Relaxed structures: ZrZn

In ZrZn, every Zr atom was replaced by Sc or Lu. Each began in the structure of ZrZn, and the atoms and the lattice relaxed within its symmetry.

ZrZn (Pm-3m), relaxed in LDA+SOC (VASP):
{"group": "Pm-3m", "cell": {"a": 3.264}, "sites": [["Zn", "1b", 0.5, 0.5, 0.5], ["Zr", "1a", 0, 0, 0]]}

ZrZn (Pm-3m), relaxed in r2SCAN+SOC (our DFT code):
{"group": "Pm-3m", "cell": {"a": 3.323}, "sites": [["Zn", "1b", 0.5, 0.5, 0.5], ["Zr", "1a", 0, 0, 0]]}

ZrZn (Pm-3m), relaxed in WC (SIESTA):
{"group": "Pm-3m", "cell": {"a": 3.286}, "sites": [["Zn", "1b", 0.5, 0.5, 0.5], ["Zr", "1a", 0, 0, 0]]}

ScZn (Pm-3m), relaxed in LDA+SOC (VASP):
{"group": "Pm-3m", "cell": {"a": 3.26}, "sites": [["Sc", "1a", 0, 0, 0], ["Zn", "1b", 0.5, 0.5, 0.5]]}

ScZn (Pm-3m), relaxed in r2SCAN+SOC (our DFT code):
{"group": "Pm-3m", "cell": {"a": 3.33}, "sites": [["Sc", "1a", 0, 0, 0], ["Zn", "1b", 0.5, 0.5, 0.5]]}

LuZn (Pm-3m), relaxed in r2SCAN (our DFT code):
{"group": "Pm-3m", "cell": {"a": 3.46}, "sites": [["Lu", "1a", 0, 0, 0], ["Zn", "1b", 0.5, 0.5, 0.5]]}

LuZn (Pm-3m), relaxed in LDA+SOC (VASP):
{"group": "Pm-3m", "cell": {"a": 3.384}, "sites": [["Lu", "1a", 0, 0, 0], ["Zn", "1b", 0.5, 0.5, 0.5]]}

LuZn (Pm-3m), relaxed in r2SCAN+SOC (our DFT code):
{"group": "Pm-3m", "cell": {"a": 3.455}, "sites": [["Lu", "1a", 0, 0, 0], ["Zn", "1b", 0.5, 0.5, 0.5]]}

LuZn (Pm-3m), relaxed in WC (SIESTA):
{"group": "Pm-3m", "cell": {"a": 3.403}, "sites": [["Lu", "1a", 0, 0, 0], ["Zn", "1b", 0.5, 0.5, 0.5]]}

LuZn (Pm-3m), held on the lattice of ZrZn, relaxed in r2SCAN (our DFT code):
{"group": "Pm-3m", "cell": {"a": 3.323}, "sites": [["Lu", "1a", 0, 0, 0], ["Zn", "1b", 0.5, 0.5, 0.5]]}

LuZn (Pm-3m), held on the lattice of ZrZn, relaxed in PBEsol (our DFT code):
{"group": "Pm-3m", "cell": {"a": 3.292}, "sites": [["Lu", "1a", 0, 0, 0], ["Zn", "1b", 0.5, 0.5, 0.5]]}

LuZn (Pm-3m), held on the lattice of ZrZn, relaxed in LDA+SOC (VASP):
{"group": "Pm-3m", "cell": {"a": 3.264}, "sites": [["Lu", "1a", 0, 0, 0], ["Zn", "1b", 0.5, 0.5, 0.5]]}

LuZn (Pm-3m), held on the lattice of ZrZn, relaxed in r2SCAN+SOC (our DFT code):
{"group": "Pm-3m", "cell": {"a": 3.323}, "sites": [["Lu", "1a", 0, 0, 0], ["Zn", "1b", 0.5, 0.5, 0.5]]}
